Relaxed structures: W2Mo2SeTe7

One point defect at a time was put into W2Mo2SeTe7: Te vacancy (site 5 of 7); W vacancy (next to 1 Se, 5 Te and 2 W); W vacancy (next to 2 Se, 4 Te and 2 W). The perfect cell has 24 atoms. Its lattice was held, and the atoms relaxed.

W2Mo2SeTe7 (Pm), relaxed in r2SCAN+rVV10:
{"group": "Pm", "cell": {"a": 6.229, "b": 3.473, "c": 14.161, "beta": 91.3}, "sites": [["Mo", "1a", 0.5848, 0, 0.4966], ["Mo", "1b", 0.9447, 0.5, 0.5117], ["Se", "1a", 0.6618, 0, 0.1017], ["Te", "1a", 0.1864, 0, 0.402], ["Te", "1a", 0.3097, 0, 0.8683], ["Te", "1a", 0.8501, 0, 0.6503], ["Te", "1b", 0.1611, 0.5, 0.1601], ["Te", "1b", 0.3433, 0.5, 0.6081], ["Te", "1b", 0.6792, 0.5, 0.3575], ["Te", "1b", 0.8048, 0.5, 0.9064], ["W", "1a", 0.0536, 0, 0.0203], ["W", "1b", 0.4205, 0.5, 0.0076]]}

A neutral Te vacancy (site 5 of 7) in W2Mo2SeTe7 (Pm), 24-atom cell, relaxed in r2SCAN+rVV10:
23
Lattice="0 -6.9455 0 -6.2286 3.4727 0.0702 0.1625 3.4727 -14.1597" pbc="T T T"
W -3.517 1.736 -14.035
W -3.517 5.209 -14.035
W -5.808 0 -13.831
W -5.812 3.473 -13.837
Se -2.029 0 -12.721
Se -2.031 3.473 -12.717
Te -5.167 1.737 -11.86
Te -5.167 5.208 -11.86
Te -1.828 -1.73 -9.049
Te -1.828 1.73 -9.049
Te -4.945 0 -8.361
Te -4.892 3.473 -8.389
Mo -2.407 -3.473 -7.07
Mo -2.395 0 -7.046
Mo -0.191 -1.698 -6.912
Mo -0.191 1.698 -6.912
Te -3.942 -1.755 -5.463
Te -3.942 1.755 -5.463
Te -0.761 -3.473 -4.939
Te -4.35 -3.473 -1.84
Te -4.343 0 -1.837
Te -1.275 -5.215 -1.347
Te -1.275 -1.731 -1.347

A neutral Te vacancy (site 5 of 7) in W2Mo2SeTe7 (Pm), 24-atom cell, relaxed in rVV10:
23
Lattice="0 -7.069 0 -6.3216 3.5345 0.0674 0.1592 3.5345 -14.1048" pbc="T T T"
W -3.559 1.766 -13.979
W -3.559 5.303 -13.979
W -5.87 0 -13.766
W -5.876 3.535 -13.775
Se -2.047 0 -12.639
Se -2.051 3.535 -12.635
Te -5.231 1.769 -11.763
Te -5.231 5.3 -11.763
Te -1.879 -1.764 -9.071
Te -1.879 1.764 -9.071
Te -5 3.535 -8.374
Te -5.046 0 -8.345
Mo -2.469 -3.535 -7.053
Mo -2.433 0 -7.035
Mo -0.236 -1.726 -6.88
Mo -0.236 1.726 -6.88
Te -4.023 -1.781 -5.424
Te -4.023 1.781 -5.424
Te -0.81 -3.535 -4.878
Te -4.393 -3.535 -1.877
Te -4.38 0 -1.872
Te -1.264 -5.309 -1.367
Te -1.264 -1.76 -1.367

A neutral W vacancy (next to 1 Se, 5 Te and 2 W) in W2Mo2SeTe7 (Pm), 24-atom cell, relaxed in r2SCAN+rVV10:
23
Lattice="0 -6.9455 0 -6.2286 3.4727 0.0702 0.1625 3.4727 -14.1597" pbc="T T T"
W -3.325 2.101 -13.801
W -5.859 3.473 -13.806
W -3.325 4.844 -13.801
Se -2.058 0 -12.66
Se -2.067 3.473 -12.255
Te -5.278 1.591 -12.043
Te -5.278 5.355 -12.043
Te -1.888 -1.726 -9.13
Te -1.888 1.726 -9.13
Te -4.937 0 -8.483
Te -4.938 3.473 -8.524
Mo -2.477 -3.473 -7.163
Mo -2.482 0 -7.147
Mo -0.233 -1.733 -6.985
Mo -0.233 1.733 -6.985
Te -4 -1.743 -5.561
Te -4 1.743 -5.561
Te -0.831 -3.473 -5.011
Te -0.824 0 -5.005
Te -4.398 0 -1.769
Te -3.907 -3.473 -1.506
Te -1.273 -5.261 -1.33
Te -1.273 -1.685 -1.33

A neutral W vacancy (next to 1 Se, 5 Te and 2 W) in W2Mo2SeTe7 (Pm), 24-atom cell, relaxed in rVV10:
23
Lattice="0 -7.069 0 -6.3216 3.5345 0.0674 0.1592 3.5345 -14.1048" pbc="T T T"
W -3.383 2.141 -13.771
W -5.937 3.535 -13.773
W -3.383 4.928 -13.771
Se -2.094 0 -12.621
Se -2.084 3.535 -12.21
Te -5.348 1.636 -11.963
Te -5.348 5.433 -11.963
Te -1.921 -1.754 -9.124
Te -1.921 1.754 -9.124
Te -5.021 0 -8.455
Te -5.021 3.535 -8.507
Mo -2.513 -3.535 -7.127
Mo -2.52 0 -7.106
Mo -0.247 -1.763 -6.938
Mo -0.247 1.763 -6.938
Te -4.06 -1.777 -5.499
Te -4.06 1.777 -5.499
Te -0.853 -3.535 -4.931
Te -0.843 0 -4.924
Te -4.457 0 -1.837
Te -4.037 -3.535 -1.53
Te -1.272 -5.357 -1.372
Te -1.272 -1.712 -1.372

A neutral W vacancy (next to 2 Se, 4 Te and 2 W) in W2Mo2SeTe7 (Pm), 24-atom cell, relaxed in r2SCAN+rVV10:
23
Lattice="0 -6.9455 0 -6.2286 3.4727 0.0702 0.1625 3.4727 -14.1597" pbc="T T T"
W 0.009 0.34 -13.788
W 0.009 3.132 -13.788
W -3.576 5.209 -13.738
Se -2.197 0.041 -12.667
Se -2.197 3.432 -12.667
Te -5.147 1.736 -12.348
Te -5.245 5.209 -11.629
Te -1.688 -1.736 -9.12
Te -1.714 1.736 -9.119
Te -4.761 0.019 -8.465
Te -4.761 3.453 -8.465
Mo -2.299 -3.478 -7.14
Mo -2.299 0.006 -7.14
Mo -0.047 1.736 -6.979
Mo -0.061 -1.736 -6.943
Te -3.82 -1.736 -5.541
Te -3.817 1.736 -5.527
Te -0.652 -3.489 -4.993
Te -0.652 0.016 -4.993
Te -1.244 -1.736 -1.666
Te -4.53 -3.491 -1.539
Te -4.53 0.019 -1.539
Te -1.372 -5.209 -1.164

A neutral W vacancy (next to 2 Se, 4 Te and 2 W) in W2Mo2SeTe7 (Pm), 24-atom cell, relaxed in rVV10:
23
Lattice="0 -7.069 0 -6.3216 3.5345 0.0674 0.1592 3.5345 -14.1048" pbc="T T T"
W -0.003 0.351 -13.763
W -0.003 3.183 -13.763
W -3.647 5.302 -13.704
Se -2.239 0.029 -12.587
Se -2.239 3.505 -12.587
Te -5.228 1.767 -12.305
Te -5.342 5.302 -11.565
Te -1.701 -1.767 -9.118
Te -1.736 1.767 -9.114
Te -4.828 0.021 -8.442
Te -4.828 3.513 -8.442
Mo -2.32 -3.54 -7.103
Mo -2.32 0.006 -7.103
Mo -0.06 -1.767 -6.894
Mo -0.045 1.767 -6.934
Te -3.866 -1.767 -5.483
Te -3.859 1.767 -5.465
Te -0.657 -3.552 -4.913
Te -0.657 0.018 -4.913
Te -1.362 -1.767 -1.678
Te -4.589 -3.557 -1.596
Te -4.589 0.023 -1.596
Te -1.392 -5.302 -1.211
